Relaxed structures: AgSbSe

In AgSbSe, a fraction x of the Sb atoms was replaced by As. Every composition used one cell of 12 atoms with 4 of these sites, and the atoms and the lattice relaxed.

Ag4Sb3AsSe4 (Pm), relaxed in PBEsol (VASP):
{"group": "Pm", "cell": {"a": 6.183, "b": 4.281, "c": 12.49, "beta": 90.29}, "sites": [["Ag", "1a", 0.5555, 0, 0.6802], ["Ag", "1a", 0.9408, 0, 0.1614], ["Ag", "1b", 0.0481, 0.5, 0.833], ["Ag", "1b", 0.4458, 0.5, 0.3221], ["As", "1a", 0.6421, 0, 0.0176], ["Sb", "1a", 0.847, 0, 0.5173], ["Sb", "1b", 0.1509, 0.5, 0.4825], ["Sb", "1b", 0.3769, 0.5, 0.9802], ["Se", "1a", 0.6805, 0, 0.327], ["Se", "1a", 0.8169, 0, 0.8451], ["Se", "1b", 0.1778, 0.5, 0.1605], ["Se", "1b", 0.3177, 0.5, 0.6729]]}

Ag2SbAsSe2 (Pmn21), relaxed in PBEsol (VASP):
{"group": "Pmn2_1", "cell": {"a": 4.2, "b": 12.402, "c": 6.146}, "sites": [["Ag", "2a", 0, 0.0863, 0.4342], ["Ag", "2a", 0, 0.5775, 0.0571], ["As", "2a", 0, 0.2341, 0.145], ["Sb", "2a", 0, 0.7324, 0.3704], ["Se", "2a", 0, 0.4102, 0.3127], ["Se", "2a", 0, 0.9167, 0.1806]]}

Ag4SbAs3Se4 (Pm), relaxed in PBEsol (VASP):
{"group": "Pm", "cell": {"a": 6.093, "b": 4.128, "c": 12.289, "beta": 90.08}, "sites": [["Ag", "1a", 0.5625, 0, 0.6765], ["Ag", "1a", 0.9325, 0, 0.1559], ["Ag", "1b", 0.0706, 0.5, 0.8415], ["Ag", "1b", 0.4266, 0.5, 0.3303], ["As", "1a", 0.6211, 0, 0.0163], ["As", "1b", 0.1486, 0.5, 0.4852], ["As", "1b", 0.3779, 0.5, 0.9839], ["Sb", "1a", 0.8668, 0, 0.5165], ["Se", "1a", 0.684, 0, 0.3285], ["Se", "1a", 0.8128, 0, 0.8462], ["Se", "1b", 0.187, 0.5, 0.1543], ["Se", "1b", 0.3098, 0.5, 0.6649]]}
